Ti2Ni2GaP (R3m)

Ti2Ni2GaP was modelled from Ti2Pt2AlP (R3m; itself made from TiPtGe by substitution) by replacing Pt by Ni, then replacing Al by Ga.

Our DFT code relaxed the cell in PBE, with our DFT code's soft PAW datasets, plane waves to 420 eV, Gaussian smearing of 0.02 eV. That geometry also served for the hybrid HSEsol (our DFT code). A copy was also relaxed with revPBE+U (VASP; U = 6.4 eV on Ni d) and the machine-learned potential PET-OMat-S+D3(BJ).

Computing times, on virtual CPUs of a shared Intel Xeon (Granite Rapids) server
Method | k-points | One run
PBE (our DFT code) | 8×8×8 | 64 s on 1 CPU
revPBE+U (VASP) | 8×8×8 | not given
r2SCAN (our DFT code) | 8×8×8 | 55 s on 1 CPU
HSEsol (our DFT code) | 4×4×4 | 2.6 min on 1 CPU
PET-OMat-S+D3(BJ) | n/a | under 1 s on 1 CPU
One run is the wall time to compute the 6-atom cell from scratch, at fixed geometry with those k-points, plus any analysis of its bands, orbitals and charges, which differs between methods.

The properties listed below are for a state with no moment on Ni. The formation energy's elemental references include orthorhombic P.

Trigonal, R3m (No. 160, hexagonal axes), with a = 3.953 Å, c = 19.411 Å
Ga 3a (0, 0, 0.7497)
P 3a (0, 0, 0.2489)
Ti 3a (0, 0, 0.0013), 3a (0, 0, 0.4995)
Ni 3a (0, 0, 0.1287), 3a (0, 0, 0.6218)

At 0 K, PBE finds no imaginary vibration at the zone centre.

Property | Method and value
Band gap (eV) | PBE gives 0.50, HSEsol gives 0.79, revPBE+U gives 0.15
Formation energy (eV/atom) | PBE gives −0.711, PET-OMat-S+D3(BJ) gives −0.717
Volume per atom (Å³) | PBE gives 14.59, revPBE+U gives 14.37, PET-OMat-S+D3(BJ) gives 14.01
Bulk modulus (GPa) | PBE gives 147, PET-OMat-S+D3(BJ) gives 156
Harmonic-mean electron mass (m_e) | PBE gives 0.989
Harmonic-mean hole mass (m_e) | PBE gives 0.86
Shear modulus (GPa) | PBE gives 79, PET-OMat-S+D3(BJ) gives 82
Highest TO phonon at Γ (cm⁻¹) | PBE gives 313, PET-OMat-S+D3(BJ) gives 329

In PBE the gap is direct; the valence edge is mainly Ti d and Ga p; the conduction edge is mainly Ti d and Ni d.